Hexagonal CaCo6Sb3As from first principles

The starting structure is that of CaRh6As4 (P-6m2), with Rh replaced by Co, and the As on one of its sites replaced by Sb.

Method
VASP relaxed the atoms and the lattice in PBE, with PBE PAW potentials (Ca_pv, Co, As, Sb), a 520 eV cutoff, Gaussian smearing of 0.1 eV and 7×4×2 k-points along the computed cell's own vectors. The spins are collinear and spin–orbit coupling is left out, so no moment has an orbital part. An atom's moment is the part within a sphere round it, so the atoms' moments needn't add up to the cell's. In a test, a search of spin orders like the one below ended with antiparallel spins for three in four known antiferromagnets, and with parallel ones for seven in eight ferromagnets.

Computing times, on virtual CPUs of a shared Intel Xeon server
Method | k-points | Work | Runs | Total CPU time
PBE (VASP) | 7×4×2 | 1 cell of 22 atoms, relaxed | 8 | 8.8 h
A total includes any relaxation, mostly from another method's geometry, and further runs for band edges, spin states, other properties or references, whose cells and meshes can differ.

The PBE formation energy is against the pure elements, each relaxed by the same method, and has no fitted corrections. In a test on known compounds, such values lay typically 0.05 eV per atom from measured enthalpies, and over 0.18 in one case of ten. It doesn't show whether the crystal is stable against other compounds.

Results
Property | Method and value
Net spin moment of the 22-atom cell | PBE gives 0.00 μB
Formation energy | PBE gives −0.172 eV/atom
Volume | PBE gives 15.42 Å³ per atom

In PBE the state given has antiparallel spins that cancel, and no gap or one of under 0.1 eV. Its spins started with sizes of 2.5 μB on Co. The cell was doubled to hold this order. The crystal was first relaxed from a start with parallel spins, and two other patterns of signs were then tried at that geometry. The lower lay 2 meV per atom of Co below the first state, so it was relaxed in its turn and is the one given. The first had no atom with a moment of 0.1 μB or more, with a net moment of 0.65 μB for this cell. So small a difference leaves the true order open. The relaxation kept the symmetry of the atoms and their starting spins. Any distortions of under 0.02 Å were then averaged out.

Structure
The crystal is hexagonal (P-6m2). Its 22-atom cell in JSON:
{"lattice_angstrom": [[0.0, 0.0, 3.8067], [7.1726, 0.0, 0.0], [0.0, 12.4233, 0.0]], "species": ["Ca", "Ca", "Co", "Co", "Co", "Co", "Co", "Co", "Co", "Co", "Co", "Co", "Co", "Co", "As", "As", "Sb", "Sb", "Sb", "Sb", "Sb", "Sb"], "fractional": [[0.0, 0.0, 0.0], [0.0, 0.5, 0.5], [0.5, 0.8197, 0.3934], [0.5, 0.0, 0.2132], [0.0, 0.5, 0.027], [0.0, 0.7094, 0.2365], [0.0, 0.2906, 0.2365], [0.5, 0.1803, 0.3934], [0.5, 0.3197, 0.8934], [0.5, 0.5, 0.7132], [0.0, 0.0, 0.527], [0.0, 0.2094, 0.7365], [0.0, 0.7906, 0.7365], [0.5, 0.6803, 0.8934], [0.0, 0.0, 0.3333], [0.0, 0.5, 0.8333], [0.5, 0.7189, 0.0937], [0.5, 0.2811, 0.0937], [0.5, 0.5, 0.3126], [0.5, 0.2189, 0.5937], [0.5, 0.7811, 0.5937], [0.5, 0.0, 0.8126]]}

Spin moments in μB, in the same order of atoms:
PBE: 0.00 0.00 0.29 0.34 −0.34 0.25 0.25 0.29 −0.29 −0.34 0.34 −0.25 −0.25 −0.29 −0.01 0.01 0.00 0.00 −0.01 0.00 0.00 0.01